Relaxed structures from a DFT study of interstitial Ru in BN (F-43m)

They can include metastable forms and reference structures, such as a clean host or a free molecule. Learned potentials proposed many of the starting structures, and made any amorphous part.

A periodic cell (B64N64Ru, charge +2), relaxed in r2SCAN with forces of up to 0.29 eV/Å left:
129
Lattice="-7.2194 0 7.2194 0 7.2194 7.2194 -7.2194 7.2194 0" pbc="T T T"
B -1.775 1.779 0.031
B -7.208 7.22 0.014
B -3.58 3.545 0.074
B -5.43 5.449 0.062
B -3.594 1.811 1.806
B -5.412 3.607 1.82
B -1.787 3.593 1.829
B -7.216 5.42 1.819
B -3.605 5.404 1.823
B -9.001 7.222 1.809
B -5.412 7.212 1.814
B -7.202 9.022 1.82
N -2.699 2.702 2.713
N -4.509 4.505 2.712
N -6.311 6.312 2.715
N -8.107 8.121 2.714
B -3.577 0.058 3.568
B -5.415 1.818 3.604
B -7.205 3.604 3.617
B -3.605 3.604 3.617
B -8.976 5.423 3.6
B -5.409 5.409 3.617
B -1.804 5.404 3.62
B -7.207 7.218 3.612
B -3.599 7.196 3.615
B -9.025 9.014 3.614
B -5.394 8.977 3.59
B -7.26 10.792 3.631
N -4.511 2.703 4.511
N -6.312 4.505 4.516
N -2.706 4.506 4.518
N -8.111 6.314 4.514
N -4.506 6.311 4.516
N -9.923 8.119 4.509
N -6.309 8.117 4.516
N -8.148 9.895 4.522
B -7.201 1.793 5.429
B -3.613 1.801 5.414
B -5.408 3.604 5.421
B -7.204 5.407 5.418
B -3.605 5.409 5.421
B -9.013 7.223 5.399
B -5.408 7.211 5.416
B -1.789 7.199 5.43
B -7.253 8.984 5.412
B -9.043 10.819 5.428
B -8.93 3.534 5.483
B -0.058 5.434 5.456
B -3.569 8.949 5.465
B -10.568 5.274 5.708
B -5.744 10.839 5.657
N -6.306 2.698 6.323
N -8.095 4.492 6.338
N -4.511 4.511 6.319
N -9.897 6.334 6.348
N -6.318 6.317 6.311
N -2.7 6.314 6.322
N -11.734 8.11 6.306
N -8.136 8.105 6.315
N -4.504 8.111 6.327
N -9.938 9.919 6.322
N -6.37 9.845 6.397
N -8.156 11.731 6.353
B -7.202 3.595 7.23
B -3.613 3.61 7.223
B -5.415 5.421 7.204
B -10.849 7.227 7.234
B -7.227 7.211 7.209
B -3.595 7.224 7.212
B -12.631 9.02 7.225
B -9.04 9.019 7.217
B -5.405 8.998 7.244
B -9.032 12.637 7.234
B -8.983 5.385 7.265
B -7.275 10.835 7.278
N -8.102 2.697 8.138
N -9.908 4.491 8.145
N -6.34 4.518 8.097
N -11.73 6.318 8.138
N -8.137 6.312 8.112
N -4.504 6.357 8.079
N -13.525 8.119 8.131
N -9.936 8.113 8.114
N -6.331 8.133 8.105
N -2.69 8.116 8.13
N -11.732 9.933 8.13
N -8.138 9.922 8.132
N -4.507 9.909 8.137
N -9.922 11.735 8.121
N -6.327 11.731 8.139
N -8.111 13.535 8.128
B -5.443 3.643 8.991
B -7.257 5.409 8.996
B -3.575 5.457 8.963
B -9.039 7.21 9.024
B -5.412 7.291 8.951
B -10.841 8.999 9.004
B -7.225 9.03 9.028
B -9.01 10.84 9.015
N -11.847 11.933 9.724
N -6.44 6.402 9.838
N -8.116 4.505 9.937
N -9.921 6.304 9.929
N -11.722 8.095 9.913
N -8.131 8.12 9.92
N -4.505 8.161 9.887
N -9.868 9.882 9.876
N -6.32 9.928 9.924
N -8.113 11.727 9.93
N -9.91 13.534 9.928
N -13.51 9.944 9.952
B -5.346 5.809 10.432
B -7.255 7.246 10.832
B -8.971 8.964 10.848
B -10.541 10.47 10.951
N -11.843 13.722 11.532
N -8.123 6.316 11.737
N -9.892 8.082 11.746
N -6.339 8.141 11.724
N -11.595 9.74 11.674
N -8.092 9.897 11.746
Ru -11.783 11.743 11.667
N -9.771 11.667 11.787
N -13.728 11.619 11.894
B -5.443 7.251 12.601
N -8.104 8.11 13.549
N -13.524 13.53 13.531
N -9.902 9.896 13.566
N -11.715 11.717 13.694

A periodic cell (B64N64Ru, charge -2), relaxed in r2SCAN with forces of up to 0.27 eV/Å left:
129
Lattice="-7.2194 0 7.2194 0 7.2194 7.2194 -7.2194 7.2194 0" pbc="T T T"
B -3.622 5.406 1.81
B -5.413 7.197 1.796
N -2.951 2.705 2.381
N -4.602 4.543 2.642
N -8.082 8.045 2.639
N -6.32 6.291 2.705
B -3.868 3.459 3.308
B -5.436 5.402 3.61
B -10.833 7.222 3.621
B -7.186 7.168 3.609
B -3.635 7.209 3.627
B -5.397 8.979 3.601
B -8.773 8.77 3.702
B -1.948 5.555 3.846
Ru -2.038 3.536 3.881
N -4.589 2.702 4.439
N -7.792 9.611 4.379
N -6.335 4.499 4.51
N -8.124 6.296 4.516
N -4.562 6.324 4.531
N -6.264 8.042 4.524
N -9.868 8.081 4.495
N -2.719 4.9 4.931
B -3.224 2.23 5.038
B -5.425 3.59 5.401
B -7.231 5.397 5.422
B -9.039 7.204 5.439
B -5.428 7.195 5.423
B -3.632 9.012 5.427
B -5.434 10.816 5.414
B -7.221 12.628 5.432
B -12.614 7.231 5.451
B -1.82 7.237 5.466
B -7.16 8.96 5.453
B -3.757 5.526 5.556
B -1.948 3.918 5.743
N -6.318 2.686 6.303
N -8.133 4.497 6.314
N -9.938 6.308 6.312
N -6.343 6.302 6.33
N -8.135 8.105 6.338
N -4.542 8.116 6.327
N -6.335 9.919 6.323
N -4.574 4.509 6.357
N -2.752 6.407 6.426
N -11.782 8.057 6.364
N -9.931 9.992 6.411
N -8.074 11.804 6.43
B -7.213 3.584 7.207
B -9.045 5.419 7.212
B -5.449 5.395 7.238
B -10.868 7.233 7.197
B -7.251 7.204 7.236
B -12.606 8.975 7.187
B -9.048 9.029 7.231
B -5.462 9.018 7.206
B -1.817 9 7.217
B -7.23 10.831 7.239
B -3.643 10.82 7.206
B -5.424 12.63 7.221
B -7.215 14.425 7.223
B -3.639 7.241 7.263
B -10.868 10.821 7.255
B -9.037 12.684 7.286
N -8.125 2.657 8.077
N -9.945 4.532 8.08
N -6.304 4.493 8.096
N -11.734 6.296 8.13
N -8.142 6.306 8.123
N -4.543 6.309 8.143
N -13.538 8.095 8.115
N -9.937 8.107 8.129
N -6.349 8.106 8.128
N -2.729 8.096 8.112
N -11.732 9.906 8.122
N -8.137 9.921 8.135
N -4.594 9.905 8.057
N -6.342 11.723 8.118
N -8.128 13.542 8.147
N -9.947 11.742 8.153
B -9.036 3.598 8.905
B -3.682 8.946 8.939
B -7.218 5.388 9.01
B -3.63 5.413 9.044
B -9.043 7.198 9.041
B -5.447 7.196 9.043
B -14.416 8.989 8.991
B -10.834 9.004 9.019
B -7.246 9.009 9.031
B -12.619 10.798 8.998
B -9.042 10.823 9.035
B -5.473 10.82 8.983
B -7.231 12.624 9.03
B -9.034 14.423 9.02
N -7.956 4.398 9.737
N -6.332 6.302 9.935
N -11.726 8.095 9.926
N -8.141 8.105 9.937
N -4.55 8.084 9.923
N -13.457 9.865 9.865
N -9.939 9.913 9.934
N -6.351 9.909 9.918
N -11.741 11.719 9.931
N -8.136 11.722 9.932
N -9.936 13.53 9.934
N -9.954 6.316 9.964
B -7.226 7.205 10.848
B -9.039 9.008 10.839
B -5.45 8.983 10.837
B -14.318 10.754 10.755
B -10.843 10.817 10.833
B -7.235 10.813 10.831
B -12.643 12.628 10.838
B -9.035 12.625 10.836
N -9.944 8.114 11.749
N -6.335 8.102 11.736
N -11.742 9.909 11.733
N -8.137 9.912 11.735
N -13.536 11.71 11.726
N -9.938 11.719 11.732
N -11.734 13.531 11.735
N -8.103 6.353 11.776
B -7.218 9.008 12.637
B -9.037 10.817 12.639
B -10.842 12.634 12.634
N -8.126 8.118 13.545
N -9.945 9.913 13.536
N -11.749 11.724 13.526
N -13.542 13.517 13.539

A periodic cell (B140N140Ru, charge +2), relaxed in r2SCAN:
281
Lattice="0 -10.829 -7.2194 10.829 7.2194 0 7.2194 0 10.829" pbc="T T T"
N 0.895 -9.925 -6.319
N 2.702 -8.133 -6.329
N 9.918 -4.506 -6.315
B 3.599 -9.025 -5.417
B 1.799 -7.237 -5.429
B 5.409 -7.231 -5.422
B 7.22 -5.415 -5.416
B 9.022 -3.605 -5.412
B 10.822 -1.804 -5.414
N 4.581 -4.561 -4.57
N 2.697 -9.921 -4.51
N 0.897 -8.125 -4.513
N 4.508 -8.129 -4.518
N 2.709 -6.346 -4.537
N 6.331 -6.338 -4.515
N 8.121 -4.514 -4.51
N 6.331 -2.713 -4.516
N 9.922 -2.707 -4.51
B 1.796 -9.024 -3.607
B 3.612 -7.243 -3.614
B 7.228 -7.233 -3.609
B 1.815 -5.464 -3.64
B 5.48 -5.489 -3.592
B 9.025 -5.414 -3.606
B 7.239 -3.619 -3.607
B 10.823 -3.607 -3.604
B 9.025 -1.807 -3.609
B 10.822 -0.007 -3.613
B 3.905 -3.979 -3.488
N 2.841 -4.701 -2.767
Ru 2.655 -2.689 -2.774
N 2.701 -8.122 -2.705
N 6.317 -8.128 -2.711
N 4.542 -6.361 -2.694
N 8.13 -6.327 -2.707
N 6.355 -4.553 -2.69
N 9.925 -4.513 -2.704
N 4.671 -2.775 -2.651
N 8.123 -2.714 -2.702
N 11.726 -2.706 -2.705
N 6.324 -0.906 -2.707
N 9.922 -0.906 -2.706
N 8.111 0.893 -2.709
N 11.729 0.897 -2.704
B 3.601 -9.025 -1.803
B 5.429 -7.247 -1.793
B 7.25 -5.444 -1.788
B 10.831 -5.414 -1.803
B 9.031 -3.617 -1.797
B 12.629 -3.609 -1.803
B 7.236 -1.814 -1.798
B 10.825 -1.809 -1.802
B 5.436 0.017 -1.824
B 9.013 -0.013 -1.806
B 12.628 -0.014 -1.798
B 7.214 1.805 -1.81
B 10.783 1.759 -1.808
B 3.643 -5.499 -1.749
B 5.513 -3.692 -1.731
B 1.455 -3.6 -1.572
B 3.872 -1.946 -1.505
N 4.505 -8.125 -0.896
N 8.117 -8.115 -0.912
N 2.706 -6.342 -0.876
N 6.326 -6.332 -0.892
N 9.931 -6.32 -0.904
N 4.529 -4.547 -0.87
N 8.135 -4.525 -0.891
N 11.73 -4.512 -0.902
N 6.351 -2.73 -0.869
N 9.925 -2.711 -0.898
N 13.531 -2.707 -0.902
N 0.899 -0.899 -0.915
N 4.547 -0.88 -0.869
N 8.117 -0.911 -0.899
N 11.727 -0.906 -0.899
N 6.314 0.901 -0.908
N 9.907 0.884 -0.898
N 8.107 2.704 -0.9
N 9.878 4.519 -0.868
N 11.672 2.622 -0.816
N 2.723 -2.716 -0.742
B 5.396 -9.014 0.003
B 3.611 -7.24 0.02
B 7.222 -7.224 0.007
B 5.435 -5.447 0.031
B 9.035 -5.424 0.007
B 12.632 -5.413 -0.002
B 7.25 -3.631 0.028
B 10.83 -3.613 0.003
B 14.431 -3.607 0
B 9.027 -1.812 0.005
B 12.631 -1.81 0.003
B 3.588 0.02 0.015
B 7.219 -0.002 -0.003
B 10.823 -0.013 0.005
B 5.406 1.806 -0.008
B 9.006 1.801 0
B 12.636 1.758 0.047
B 7.206 3.611 -0.001
B 8.993 5.424 0.016
B 3.631 -3.679 0.08
B 1.777 -1.76 0.059
B 5.467 -1.831 0.058
B 10.759 3.622 0.061
N 6.307 -8.115 0.906
N 4.514 -6.33 0.918
N 8.126 -6.324 0.907
N 11.732 -6.317 0.901
N 2.705 -4.54 0.934
N 6.327 -4.527 0.917
N 9.93 -4.516 0.907
N 13.532 -4.511 0.902
N 4.523 -2.724 0.926
N 8.131 -2.714 0.914
N 11.729 -2.708 0.904
N 15.331 -2.702 0.904
N 2.697 -0.886 0.919
N 6.323 -0.906 0.913
N 9.923 -0.906 0.904
N 13.535 -0.91 0.91
N 4.501 0.903 0.898
N 8.112 0.902 0.898
N 11.727 0.885 0.919
N 6.307 2.704 0.896
N 9.901 2.707 0.918
N 8.105 4.516 0.908
N 11.711 4.519 0.919
B 7.2 -9.006 1.804
B 5.414 -7.225 1.816
B 9.024 -7.221 1.805
B 7.227 -5.426 1.815
B 10.831 -5.417 1.804
B 5.425 -3.627 1.825
B 9.031 -3.615 1.811
B 12.633 -3.609 1.803
B 16.224 -3.596 1.807
B 3.602 -1.804 1.819
B 7.225 -1.811 1.811
B 10.83 -1.807 1.804
B 14.436 -1.807 1.809
B 1.791 0.015 1.819
B 5.403 0.001 1.804
B 9.021 0.004 1.795
B 12.636 -0.011 1.813
B 7.209 1.806 1.796
B 10.824 1.807 1.808
B 14.445 1.784 1.83
B 9.005 3.618 1.812
B 12.627 3.608 1.823
B 10.811 5.428 1.819
N 6.309 -9.922 2.708
N 8.117 -8.121 2.707
N 6.319 -6.322 2.714
N 9.926 -6.318 2.708
N 4.515 -4.52 2.717
N 8.123 -4.516 2.71
N 11.731 -4.512 2.707
N 15.331 -4.506 2.708
N 6.309 -2.711 2.702
N 9.928 -2.705 2.709
N 13.537 -2.707 2.705
N 4.498 -0.901 2.7
N 8.115 -0.894 2.696
N 11.735 -0.902 2.702
N 15.341 -0.905 2.712
N 6.304 0.905 2.695
N 9.924 0.917 2.689
N 13.539 0.895 2.715
N 8.114 2.711 2.698
N 11.728 2.71 2.705
N 9.918 4.519 2.707
N 13.531 4.513 2.707
N 11.723 6.323 2.711
B 9.014 -9.026 3.601
B 7.217 -7.22 3.614
B 10.824 -7.228 3.598
B 5.418 -5.422 3.617
B 9.022 -5.416 3.61
B 12.632 -5.416 3.601
B 7.205 -3.611 3.595
B 10.832 -3.607 3.604
B 14.44 -3.606 3.604
B 18.035 -3.596 3.613
B 5.394 -1.804 3.596
B 9.016 -1.79 3.583
B 12.645 -1.801 3.597
B 16.241 -1.803 3.612
B 3.597 0.004 3.609
B 7.201 0.007 3.587
B 10.837 0.026 3.576
B 14.444 -0.003 3.612
B 5.407 1.801 3.605
B 9.023 1.827 3.583
B 12.64 1.808 3.608
B 10.828 3.621 3.604
B 14.438 3.608 3.612
B 12.628 5.42 3.613
N 8.122 -6.316 4.516
N 11.729 -6.327 4.5
N 6.317 -4.512 4.515
N 9.925 -4.5 4.517
N 13.543 -4.511 4.503
N 4.506 -2.707 4.508
N 8.083 -2.693 4.473
N 11.746 -2.702 4.497
N 15.341 -2.706 4.512
N 6.28 -0.893 4.481
N 9.932 -0.85 4.454
N 13.543 -0.902 4.51
N 17.144 -0.903 4.514
N 4.498 0.907 4.506
N 8.106 0.937 4.471
N 11.738 0.912 4.499
N 15.343 0.9 4.514
N 9.928 2.723 4.491
N 13.538 2.71 4.508
N 11.731 4.517 4.508
N 13.53 6.32 4.51
B 10.864 -1.755 5.337
B 9.024 0.092 5.318
B 7.218 -5.414 5.415
B 10.82 -5.445 5.382
B 5.405 -3.612 5.41
B 8.984 -3.57 5.368
B 12.666 -3.601 5.385
B 7.157 -1.795 5.361
B 14.451 -1.801 5.407
B 5.39 0.01 5.404
B 12.651 0.011 5.4
B 16.245 0 5.412
B 7.208 1.819 5.405
B 10.838 1.838 5.383
B 14.441 1.807 5.409
B 9.031 3.611 5.409
B 12.637 3.617 5.41
B 14.432 5.417 5.411
N 9.801 -2.494 6.105
N 7.978 -0.799 6.213
N 8.136 -4.49 6.334
N 6.303 -2.703 6.314
N 11.744 -0.899 6.308
N 15.343 -0.903 6.317
N 6.282 0.93 6.306
N 13.54 0.905 6.311
N 17.145 0.903 6.319
N 9.931 0.957 6.261
N 11.737 2.716 6.307
N 15.336 2.707 6.314
N 13.536 4.516 6.314
N 15.332 6.321 6.313
B 9.076 -1.396 6.804
B 7.161 -3.64 7.227
B 12.685 -1.796 7.2
B 14.445 0.002 7.212
B 7.155 0.055 7.208
B 10.859 0.07 7.162
B 9.016 1.831 7.201
B 12.643 1.818 7.207
B 16.223 1.791 7.216
B 10.833 3.613 7.215
B 14.435 3.613 7.215
B 16.227 5.421 7.216
N 9.801 -0.71 7.908
N 6.292 -0.883 8.119
N 8.081 0.94 8.105
N 11.74 0.912 8.109
N 9.926 2.707 8.114
N 13.536 2.71 8.117
N 17.108 2.678 8.128
N 15.334 4.514 8.121
N 7.917 -2.811 8.276
B 8.979 0.044 8.979
B 10.827 1.809 9.013
B 12.631 3.611 9.018
B 16.213 3.605 9.032
B 14.431 5.418 9.022
B 7.141 -1.77 9.058
N 9.919 0.893 9.905
N 11.727 2.703 9.918
N 13.531 4.512 9.924

A periodic cell (B140N140Ru), relaxed in r2SCAN with forces of up to 0.18 eV/Å left:
281
Lattice="0 -10.829 -7.2194 10.829 7.2194 0 7.2194 0 10.829" pbc="T T T"
N 0.894 -9.922 -6.321
N 2.703 -8.131 -6.33
N 9.91 -4.503 -6.312
B 3.603 -9.032 -5.424
B 1.803 -7.23 -5.425
B 5.411 -7.234 -5.422
B 7.223 -5.418 -5.417
B 9.025 -3.604 -5.419
B 10.826 -1.801 -5.418
N 4.584 -4.564 -4.575
N 2.699 -9.925 -4.516
N 0.9 -8.122 -4.514
N 4.509 -8.132 -4.52
N 2.712 -6.34 -4.532
N 6.332 -6.341 -4.518
N 8.129 -4.515 -4.518
N 6.355 -2.711 -4.542
N 9.926 -2.704 -4.514
B 1.8 -9.023 -3.61
B 3.615 -7.238 -3.612
B 7.225 -7.234 -3.606
B 5.476 -5.481 -3.602
B 1.826 -5.44 -3.619
B 9.022 -5.418 -3.603
B 7.251 -3.62 -3.62
B 10.828 -3.608 -3.609
B 9.031 -1.804 -3.614
B 10.829 0 -3.609
B 3.886 -3.917 -3.519
N 2.849 -4.672 -2.762
N 4.719 -2.778 -2.764
N 2.702 -8.122 -2.706
N 6.315 -8.128 -2.709
N 4.543 -6.359 -2.703
N 8.129 -6.33 -2.703
N 6.38 -4.554 -2.715
N 9.926 -4.513 -2.705
N 8.135 -2.713 -2.711
N 11.728 -2.706 -2.706
Ru 2.687 -2.636 -2.679
N 6.338 -0.902 -2.72
N 9.925 -0.905 -2.707
N 8.115 0.896 -2.71
N 11.729 0.899 -2.7
B 3.6 -9.021 -1.803
B 5.424 -7.238 -1.796
B 3.64 -5.475 -1.755
B 7.249 -5.443 -1.793
B 10.831 -5.415 -1.806
B 5.529 -3.694 -1.765
B 9.033 -3.617 -1.8
B 12.63 -3.609 -1.806
B 7.245 -1.815 -1.802
B 10.828 -1.806 -1.801
B 5.441 0.023 -1.823
B 9.012 -0.015 -1.802
B 12.631 -0.001 -1.79
B 7.219 1.807 -1.808
B 10.777 1.752 -1.787
B 4.201 -2.133 -1.459
B 1.425 -3.586 -1.447
N 4.501 -8.121 -0.898
N 8.113 -8.113 -0.907
N 2.701 -6.335 -0.875
N 6.323 -6.327 -0.895
N 9.93 -6.32 -0.902
N 4.558 -4.551 -0.918
N 8.139 -4.526 -0.893
N 11.729 -4.512 -0.902
N 6.387 -2.727 -0.878
N 9.927 -2.712 -0.898
N 13.529 -2.706 -0.902
N 0.866 -0.878 -0.906
N 4.604 -0.856 -0.885
N 8.122 -0.912 -0.899
N 11.724 -0.908 -0.896
N 6.329 0.911 -0.909
N 9.892 0.869 -0.892
N 8.109 2.704 -0.897
N 9.866 4.518 -0.861
N 11.614 2.572 -0.803
N 2.405 -2.826 -0.713
B 3.853 -3.279 -0.321
B 5.392 -9.009 0.001
B 3.602 -7.221 0.017
B 7.213 -7.216 0.005
B 5.407 -5.425 0.021
B 9.032 -5.422 0.006
B 12.632 -5.413 -0.003
B 7.249 -3.627 0.024
B 10.83 -3.612 0.004
B 14.43 -3.605 -0.001
B 9.024 -1.816 0.009
B 12.629 -1.805 0.006
B 3.6 -0.013 -0.016
B 7.228 0.003 0.002
B 10.814 -0.021 0.018
B 5.41 1.799 -0.009
B 9.004 1.795 0.009
B 7.209 3.608 0
B 8.994 5.422 0.018
B 1.72 -1.78 0.061
B 5.481 -1.793 0.063
B 12.627 1.77 0.088
B 10.744 3.605 0.081
N 6.299 -8.107 0.904
N 4.5 -6.318 0.912
N 8.122 -6.318 0.906
N 11.732 -6.317 0.901
N 6.318 -4.518 0.912
N 9.93 -4.516 0.908
N 13.531 -4.51 0.902
N 4.546 -2.674 0.93
N 8.133 -2.717 0.919
N 11.728 -2.71 0.907
N 15.328 -2.699 0.903
N 2.692 -0.903 0.898
N 6.354 -0.889 0.925
N 9.914 -0.917 0.912
N 13.529 -0.908 0.912
N 4.505 0.895 0.891
N 8.115 0.901 0.906
N 11.697 0.856 0.934
N 6.309 2.701 0.898
N 9.883 2.696 0.935
N 8.103 4.512 0.911
N 13.446 2.622 0.991
N 11.659 4.515 0.959
B 7.194 -9 1.801
B 5.399 -7.208 1.808
B 9.02 -7.218 1.804
B 7.215 -5.417 1.81
B 10.83 -5.417 1.805
B 5.396 -3.615 1.808
B 9.028 -3.615 1.815
B 12.632 -3.609 1.804
B 16.224 -3.594 1.805
B 3.6 -1.815 1.801
B 7.228 -1.808 1.819
B 10.826 -1.811 1.812
B 14.432 -1.799 1.806
B 1.796 0.004 1.804
B 5.408 -0.001 1.804
B 9.018 -0.002 1.807
B 12.624 -0.012 1.823
B 7.208 1.802 1.803
B 10.815 1.794 1.823
B 14.392 1.815 1.801
B 8.999 3.611 1.822
B 12.627 3.568 1.808
B 10.797 5.417 1.831
N 6.301 -9.911 2.705
N 8.116 -8.116 2.705
N 6.313 -6.314 2.711
N 9.925 -6.317 2.708
N 4.502 -4.513 2.711
N 8.12 -4.513 2.712
N 11.731 -4.513 2.708
N 15.329 -4.505 2.706
N 6.309 -2.708 2.705
N 9.926 -2.71 2.716
N 13.536 -2.706 2.705
N 4.498 -0.898 2.701
N 8.117 -0.898 2.71
N 11.728 -0.912 2.713
N 15.335 -0.898 2.71
N 6.305 0.905 2.703
N 9.913 0.907 2.705
N 13.528 0.879 2.733
N 8.108 2.707 2.707
N 11.7 2.701 2.733
N 9.902 4.515 2.722
N 13.527 4.509 2.704
N 11.722 6.322 2.711
B 9.018 -9.029 3.599
B 7.214 -7.213 3.61
B 10.825 -7.229 3.598
B 5.405 -5.41 3.607
B 9.021 -5.412 3.612
B 12.635 -5.418 3.6
B 7.203 -3.607 3.6
B 10.832 -3.609 3.61
B 14.441 -3.605 3.6
B 18.028 -3.592 3.608
B 5.394 -1.804 3.596
B 9.017 -1.793 3.598
B 12.643 -1.803 3.603
B 16.238 -1.795 3.605
B 3.599 0.001 3.604
B 7.202 0.004 3.597
B 10.83 0.018 3.59
B 14.433 0.001 3.612
B 5.406 1.802 3.608
B 9.017 1.82 3.595
B 12.628 1.802 3.61
B 10.818 3.611 3.612
B 14.431 3.61 3.601
B 12.63 5.411 3.603
N 8.122 -6.311 4.516
N 11.731 -6.329 4.498
N 6.316 -4.508 4.517
N 9.927 -4.502 4.519
N 13.547 -4.515 4.498
N 4.505 -2.704 4.511
N 8.089 -2.695 4.487
N 11.748 -2.706 4.499
N 15.346 -2.703 4.503
N 6.283 -0.894 4.491
N 9.929 -0.859 4.469
N 13.543 -0.904 4.512
N 17.145 -0.897 4.51
N 4.497 0.907 4.508
N 8.103 0.931 4.485
N 11.73 0.909 4.509
N 15.341 0.905 4.513
N 9.918 2.719 4.504
N 13.533 2.71 4.509
N 11.727 4.515 4.51
N 13.53 6.319 4.509
B 9.02 0.079 5.339
B 7.222 -5.405 5.422
B 10.827 -5.442 5.388
B 5.407 -3.608 5.414
B 8.998 -3.568 5.39
B 12.671 -3.606 5.382
B 7.166 -1.797 5.377
B 10.862 -1.761 5.352
B 14.459 -1.801 5.397
B 5.39 0.009 5.407
B 12.646 0.012 5.402
B 16.247 0.007 5.41
B 7.205 1.817 5.41
B 10.831 1.832 5.391
B 14.438 1.811 5.407
B 9.026 3.609 5.414
B 12.635 3.616 5.407
B 14.432 5.417 5.409
N 9.84 -2.523 6.138
N 7.998 -0.814 6.229
N 8.139 -4.487 6.342
N 6.308 -2.702 6.324
N 11.749 -0.892 6.302
N 15.351 -0.899 6.311
N 6.282 0.928 6.31
N 13.543 0.908 6.31
N 17.148 0.908 6.319
N 9.928 0.957 6.268
N 11.735 2.718 6.308
N 15.336 2.709 6.315
N 13.534 4.516 6.314
N 15.33 6.322 6.314
B 9.093 -1.428 6.859
B 12.7 -1.795 7.166
B 7.162 0.049 7.212
B 14.449 0.003 7.21
B 10.857 0.066 7.18
B 9.011 1.828 7.205
B 12.643 1.818 7.207
B 16.228 1.797 7.22
B 10.831 3.611 7.215
B 14.436 3.615 7.215
B 16.23 5.422 7.219
B 7.183 -3.632 7.254
N 9.808 -0.69 7.927
N 6.288 -0.882 8.121
N 8.075 0.946 8.108
N 11.748 0.922 8.106
N 9.924 2.71 8.115
N 13.539 2.713 8.116
N 17.107 2.679 8.134
N 15.333 4.516 8.122
N 7.932 -2.81 8.304
B 8.982 0.041 8.982
B 10.828 1.805 9.012
B 12.633 3.608 9.018
B 16.217 3.606 9.037
B 14.432 5.418 9.022
B 7.145 -1.774 9.065
N 9.92 0.894 9.904
N 11.729 2.703 9.917
N 13.532 4.51 9.923
